Relaxed structures: LuNi2B2C

Biaxial strain was applied to LuNi2B2C in the (110) plane. Positive strain is tensile. Indices refer to the conventional cell of the ordered crystal (I4/mmm). The atoms and the rest of the lattice relaxed, so that the only stress is the imposed one.

LuNi2B2C (I4/mmm), -1% biaxial strain in the (110) plane, relaxed in PBE (VASP):
{"group": "Fmmm", "cell": {"a": 4.869, "b": 4.95, "c": 10.43}, "sites": [["B", "8i", 0, 0, 0.3574], ["C", "4b", 0, 0, 0.5], ["Lu", "4a", 0, 0, 0], ["Ni", "8f", 0.25, 0.25, 0.25]]}

LuNi2B2C (I4/mmm), -1% biaxial strain in the (110) plane, relaxed in r2SCAN (VASP):
{"group": "Fmmm", "cell": {"a": 4.83, "b": 4.91, "c": 10.412}, "sites": [["B", "8i", 0, 0, 0.3574], ["C", "4b", 0, 0, 0.5], ["Lu", "4a", 0, 0, 0], ["Ni", "8f", 0.25, 0.25, 0.25]]}

LuNi2B2C (I4/mmm), -0.5% biaxial strain in the (110) plane, relaxed in PBE (VASP):
{"group": "Fmmm", "cell": {"a": 4.893, "b": 4.933, "c": 10.483}, "sites": [["B", "8i", 0, 0, 0.3579], ["C", "4b", 0, 0, 0.5], ["Lu", "4a", 0, 0, 0], ["Ni", "8f", 0.25, 0.25, 0.25]]}

LuNi2B2C (I4/mmm), -0.5% biaxial strain in the (110) plane, relaxed in r2SCAN (VASP):
{"group": "Fmmm", "cell": {"a": 4.854, "b": 4.893, "c": 10.465}, "sites": [["B", "8i", 0, 0, 0.3578], ["C", "4b", 0, 0, 0.5], ["Lu", "4a", 0, 0, 0], ["Ni", "8f", 0.25, 0.25, 0.25]]}

LuNi2B2C (I4/mmm), +0.5% biaxial strain in the (110) plane, relaxed in PBE (VASP):
{"group": "Fmmm", "cell": {"a": 4.903, "b": 4.942, "c": 10.588}, "sites": [["B", "8i", 0, 0, 0.3588], ["C", "4b", 0, 0, 0.5], ["Lu", "4a", 0, 0, 0], ["Ni", "8f", 0.25, 0.25, 0.25]]}

LuNi2B2C (I4/mmm), +0.5% biaxial strain in the (110) plane, relaxed in r2SCAN (VASP):
{"group": "Fmmm", "cell": {"a": 4.864, "b": 4.903, "c": 10.57}, "sites": [["B", "8i", 0, 0, 0.3587], ["C", "4b", 0, 0, 0.5], ["Lu", "4a", 0, 0, 0], ["Ni", "8f", 0.25, 0.25, 0.25]]}

LuNi2B2C (I4/mmm), +1% biaxial strain in the (110) plane, relaxed in PBE (VASP):
{"group": "Fmmm", "cell": {"a": 4.89, "b": 4.967, "c": 10.641}, "sites": [["B", "8i", 0, 0, 0.3592], ["C", "4b", 0, 0, 0.5], ["Lu", "4a", 0, 0, 0], ["Ni", "8f", 0.25, 0.25, 0.25]]}

LuNi2B2C (I4/mmm), +1% biaxial strain in the (110) plane, relaxed in r2SCAN (VASP):
{"group": "Fmmm", "cell": {"a": 4.852, "b": 4.927, "c": 10.622}, "sites": [["B", "8i", 0, 0, 0.3591], ["C", "4b", 0, 0, 0.5], ["Lu", "4a", 0, 0, 0], ["Ni", "8f", 0.25, 0.25, 0.25]]}

LuNi2B2C (I4/mmm), +1% biaxial strain in the (110) plane, other dimensions held, relaxed in PBE (VASP):
{"group": "Fmmm", "cell": {"a": 4.918, "b": 4.967, "c": 10.641}, "sites": [["B", "8i", 0, 0, 0.3591], ["C", "4b", 0, 0, 0.5], ["Lu", "4a", 0, 0, 0], ["Ni", "8f", 0.25, 0.25, 0.25]]}

LuNi2B2C (I4/mmm), +1% biaxial strain in the (110) plane, other dimensions held, relaxed in r2SCAN (VASP):
{"group": "Fmmm", "cell": {"a": 4.878, "b": 4.927, "c": 10.622}, "sites": [["B", "8i", 0, 0, 0.359], ["C", "4b", 0, 0, 0.5], ["Lu", "4a", 0, 0, 0], ["Ni", "8f", 0.25, 0.25, 0.25]]}
